Computed properties of PbZn4Se2Te3 (I-4m2)

This crystal was built from PbCd4Se2Te3 (I-4m2; itself made from CdTe by substitution) by replacing Cd by Zn.

How was it computed?
VASP relaxed the cell in r2SCAN, with PBE PAW potentials (Zn, Se, Te, Pb_d), a 500 eV cutoff, Gaussian smearing of 0.1 eV. That geometry also served for the hybrid HSE06 (VASP). A copy was also relaxed with PBEsol (VASP).

Computing times, on virtual CPUs of a shared Intel Xeon server
Method | k-points | One run
r2SCAN (VASP) | 7×7×7 | 2.7 min on 16 CPUs
PBEsol (VASP) | 7×7×7 | 4 min on 2 CPUs
HSE06 (VASP) | 4×4×4 | 31 min on 16 CPUs
One run is the wall time to compute the 10-atom cell from scratch, at fixed geometry with those k-points, plus any analysis of its bands, orbitals and charges, which differs between methods.

A machine-learned potential finds that this structure, once disturbed, distorts and gains at least 31 meV per atom. Spin-orbit coupling is left out of the properties listed below, though the crystal holds Pb and Te.

Where are the atoms?
The crystal is tetragonal (I-4m2). Its primitive cell in POSCAR format:
PbZn4Se2Te3
1.0
0 -4.2577 0
-4.2577 0 0
2.1288 -2.1288 -16.0326
Se Zn Te Pb
2 4 3 1
Direct
0.8395 0.6605 0.3209
0.6605 0.8395 0.6791
0.702 0.298 0.5961
0.119 0.881 0.762
0.881 0.119 0.238
0.298 0.702 0.4039
0.0709 0.4291 0.8583
0.4291 0.0709 0.1417
0.25 0.25 0.5
0.5 0.5 0

What does the calculation predict?
Band gap (eV): r2SCAN gives 1.01, HSE06 gives 1.35, PBEsol gives 0.70
Formation energy (eV/atom): r2SCAN gives −0.552, PBEsol gives −0.385
Volume per atom (Å³): r2SCAN gives 29.06, PBEsol gives 28.44
Harmonic-mean electron mass (m_e): r2SCAN gives 0.380, PBEsol gives 0.305

In r2SCAN the gap is indirect; the valence edge is mainly Te p and Se p.

What is known of its stability?
At 0 K, the machine-learned potential PET-OMat-S finds it unstable against strain.